Computed properties of In3Al6BC2 (C2/m)

In3Al6BC2 was built from GaAl2C (R-3m) by replacing Ga by In, then replacing 33.3% of the C by B in an ordered pattern.

Method
We optimised the atoms and lattice with plane-wave PBEsol, keeping the symmetry. For comparison we relaxed it with the hybrid HSE06, the machine-learned potential SevenNet-l3i5 and r2SCAN.

Computing times, on virtual CPUs of a shared AMD EPYC server
Method | k-points | One run
PBEsol | 10×10×6 | 1.8 min on 1 CPU
r2SCAN | 10×10×6 | 1.9 min on 1 CPU
HSE06 | 10×10×6 | 2 min on 12 CPUs
SevenNet-l3i5 | n/a | under 1 s on 1 CPU
One run is the wall time to compute the 12-atom cell from scratch, at fixed geometry with those k-points, plus any analysis of its bands, orbitals and charges, which differs between methods.

The formation energy's elemental references include diamond-cubic C. HSE06 tends to make a metal's bands too wide and its moments too large, so a GGA is often nearer to measurement. The density of states is a broadened average over interpolated bands, and can be 20% or more from the value at the Fermi level itself. The k-mesh alone changes the proportions of a cell here by 37.5%, so axial ratios and single lattice constants are uncertain by about that much.

Structure
The crystal is monoclinic, C2/m (No. 12), with a = 5.592 Å, b = 9.663 Å, c = 7.625 Å, β = 104.7°. Its sites are B 2d (0, 1/2, 1/2); C 4h (0, 0.167, 1/2); Al 4i (0.115, 0, 0.367), 8j (0.124, 0.330, 0.367); In 2a (0, 0, 0), 4g (0, 0.329, 0).

Stability
At 0 K, PBEsol finds almost no stiffness against one strain. In PBEsol it is unstable against its elements.

Properties
Property | Method and value
Formation energy (eV/atom) | PBEsol gives 0.079, HSE06 gives 0.040, SevenNet-l3i5 gives 0.141, r2SCAN gives 0.013
Volume per atom (Å³) | PBEsol gives 16.61, HSE06 gives 16.74, SevenNet-l3i5 gives 17.72, r2SCAN gives 16.80
Bulk modulus (GPa) | SevenNet-l3i5 gives 61
Density of states within 0.4 eV of E_F (states/eV per atom) | PBEsol gives 0.25, HSE06 gives 0.19, r2SCAN gives 0.22

It has no band gap in PBEsol. It has none in HSE06 either.